Relaxed structures: RhCoPtAl3

In RhCoPtAl3, every Rh atom was replaced by Ni or Ru. Each began in the structure of RhCoPtAl3, and the atoms and the lattice relaxed within its symmetry.

NiCoPtAl3 (P4mm), held on the lattice of RhCoPtAl3, spin-polarized, relaxed in PBE (VASP):
{"group": "P4mm", "cell": {"a": 2.998, "c": 8.908}, "sites": [["Al", "1a", 0, 0, 0.35], ["Al", "1a", 0, 0, 0.6694], ["Al", "1a", 0, 0, 0.9803], ["Co", "1b", 0.5, 0.5, 0.8278], ["Ni", "1b", 0.5, 0.5, 0.5067], ["Pt", "1b", 0.5, 0.5, 0.1659]]}
